Hexagonal Nb2CuC from first principles

The starting structure is a calculated one from the Open Quantum Materials Database.

Method
We optimised the atoms and lattice with plane-wave r2SCAN in our DFT code, keeping the symmetry. We then ran the hybrid HSE06 (our DFT code) on the result. For comparison we relaxed it with PBEsol (our DFT code) and the machine-learned potential PET-OMat-S.

Computing times, on virtual CPUs of a shared AMD EPYC server
Method | k-points | One run
r2SCAN (our DFT code) | 14×14×3 | 38 s on 1 CPU
r2SCAN (VASP) | 14×14×3 | not given
PBEsol (our DFT code) | 14×14×3 | 26 s on 1 CPU
r2SCAN+SOC (our DFT code) | 14×14×3 | 1.7 min on 1 CPU
HSE06 (our DFT code) | 13×13×3 | 38 s on 8 CPUs
PET-OMat-S | n/a | under 1 s on 1 CPU
One run is the wall time to compute the 8-atom cell from scratch, at fixed geometry with those k-points, plus any analysis of its bands, orbitals and charges, which differs between methods.

The formation energy's elemental references include diamond-cubic C. HSE06 tends to make a metal's bands too wide and its moments too large, so a GGA is often nearer to measurement. The density of states is a broadened average over interpolated bands, and can be 20% or more from the value at the Fermi level itself.

Structure
The crystal is hexagonal (P63/mmc). Its primitive cell in POSCAR format:
Nb2CuC
1.0
3.1304 0 0
-1.5652 2.711 0
0 0 13.1662
C Cu Nb
2 2 4
Direct
0 0 0
0 0 0.5
0.3333 0.6667 0.25
0.6667 0.3333 0.75
0.3333 0.6667 0.5922
0.6667 0.3333 0.4078
0.6667 0.3333 0.0922
0.3333 0.6667 0.9078

Properties
Property | r2SCAN | HSE06 | PBEsol | PET-OMat-S
Formation energy (eV/atom) | −0.274 | n/a | −0.250 | −0.235
Volume per atom (Å³) | 13.97 | n/a | 13.68 | 14.23
Bulk modulus (GPa) | n/a | n/a | 192 | 160
Density of states at E_F (states/eV per atom) | 0.64 | 0.53 | 0.72 | n/a
Shear modulus (GPa) | n/a | n/a | 52 | 63
Debye temperature from elasticity (K) | n/a | n/a | 361 | 396

It has no band gap in r2SCAN, and the states at the Fermi level are mainly Nb d. It has none in HSE06 either.

Experiment
The measured lattice constant a is 3.153 Å (Ding et al., 2019), while r2SCAN gives 3.130 Å. The measured lattice constant c is 13.587 Å (Ding et al., 2019), while r2SCAN gives 13.166 Å. The measured volume per atom is 14.62 Å³ (Ding et al., 2019), while r2SCAN gives 13.97 Å³.

Stability
At 0 K, PBEsol finds no imaginary vibration at the zone centre.